Sc6As3TeSe2 (C2/m)

This crystal was built from Sc2AsSe (R-3m) by replacing 33.3% of the Se by Te in an ordered pattern.

Method
Structure relaxed by r2SCAN in our DFT code. Relaxed separately: the hybrid HSE06 (our DFT code) and PBEsol (our DFT code).

Computing times, on virtual CPUs of a shared AMD EPYC server
Method | k-points | One run
r2SCAN (our DFT code) | 6×6×5 | 1.8 min on 1 CPU
PBEsol (our DFT code) | 6×6×5 | 64 s on 1 CPU
mBEEF (VASP) | 6×6×5 | not given
r2SCAN (our DFT code, second run) | 6×6×5 | 69 s on 1 CPU
HSE03 (our DFT code) | 6×6×5 | 70 s on 8 CPUs
HSE06 (our DFT code) | 6×6×5 | 79 s on 8 CPUs
One run is the wall time to compute the 12-atom cell from scratch, at fixed geometry with those k-points, plus any analysis of its bands, orbitals and charges, which differs between methods.

HSE06 tends to make a metal's bands too wide and its moments too large, so a GGA is often nearer to measurement. The density of states is a broadened average over interpolated bands, and can be 20% or more from the value at the Fermi level itself.

Structure
Monoclinic, C2/m (No. 12), with a = 6.770 Å, b = 11.718 Å, c = 6.841 Å, β = 109.3°
Sc 8j (0.236, 0.1728, 0.227), 4i (0.756, 0, 0.231)
As 2a (0, 0, 0), 4g (0, 0.3378, 0)
Te 2d (0, 1/2, 1/2)
Se 4h (0, 0.1675, 1/2)

Properties
Formation energy (eV/atom): r2SCAN gives −1.686, HSE06 gives −1.651, PBEsol gives −1.512
Volume per atom (Å³): r2SCAN gives 21.34, HSE06 gives 21.15, PBEsol gives 20.57
Bulk modulus (GPa): PBEsol gives 86
Density of states within 0.4 eV of E_F (states/eV per atom): r2SCAN gives 0.44, HSE06 gives 0.35, PBEsol gives 0.43
Shear modulus (GPa): PBEsol gives 54
Debye temperature from elasticity (K): PBEsol gives 385

It has no band gap in r2SCAN, and the states at the Fermi level are mainly Sc d. It has none in HSE03 or HSE06 either. LDA in the program GPAW has no result, as it didn't converge within the allowed steps.

Stability
At 0 K, r2SCAN finds no imaginary vibration at the zone centre. Its r2SCAN energy of mixing from Sc2AsSe and Sc2AsTe in the R-3m structure is +13 meV/atom.